Monoclinic Sr2Ca6Si3Ge from first principles

This crystal was modelled from SrCa3Ge2 (Pmc21) by replacing 75% of the Ge by Si in an ordered pattern.

Method
HSE06: hybrid DFT (VASP), gave the structure
r2SCAN: meta-GGA DFT (VASP), relaxed for itself
PET-OMat-S+D3(BJ): machine-learned potential, relaxed for itself
PBEsol: plane-wave DFT (GPAW), relaxed for itself

Computing times, on virtual CPUs of a shared AMD EPYC server
Method | k-points | One run
HSE06 (VASP) | 3×2×2 | not given
PBEsol (GPAW) | 6×3×4 | 3.6 min on 4 CPUs
r2SCAN (VASP) | 6×3×4 | not given
PET-OMat-S+D3(BJ) | n/a | under 1 s on 1 CPU
One run is the wall time to compute the 12-atom cell from scratch, at fixed geometry with those k-points, plus any analysis of its bands, orbitals and charges, which differs between methods. Semilocal runs correct the energies, forces and stresses of HSE06 (VASP) for a coarse k-mesh, and a single run's time leaves them out.

The HSE06 k-mesh is coarse, which can put its gap about 0.1 eV off.

Properties
Property | HSE06 | r2SCAN | PET-OMat-S+D3(BJ) | PBEsol
Band gap (eV) | 0.83 | 0.65 | n/a | 0.32
Formation energy (eV/atom) | −0.513 | −0.581 | −0.532 | −0.512
Volume per atom (Å³) | 29.25 | 29.12 | 27.89 | 28.22
Bulk modulus (GPa) | n/a | n/a | 37 | n/a
Harmonic-mean electron mass (m_e) | n/a | 0.252 | n/a | 0.190
Harmonic-mean hole mass (m_e) | n/a | 0.50 | n/a | n/a

In HSE06 the gap is direct; the valence edge is mainly Si p, Ca d and Ge p; the conduction edge is mainly Ca d and Sr d.

Stability
At 0 K, PET-OMat-S+D3(BJ) finds no imaginary vibration in a supercell of 24 atoms.

Structure
Monoclinic, Pm (No. 6), with a = 7.910 Å, b = 4.885 Å, c = 9.085 Å, β = 90.0°
Ca 1a (0.630, 0, 0.672), 1a (0.131, 0, 0.328), 1b (0.331, 1/2, 0.819), 1b (0.832, 1/2, 0.180), 1b (0.958, 1/2, 0.575), 1b (0.456, 1/2, 0.426)
Si 1a (0.243, 0, 0.643), 1b (0.720, 1/2, 0.853), 1b (0.220, 1/2, 0.147)
Ge 1a (0.743, 0, 0.358)
Sr 1a (0.000, 0, 0.929), 1a (0.500, 0, 0.070)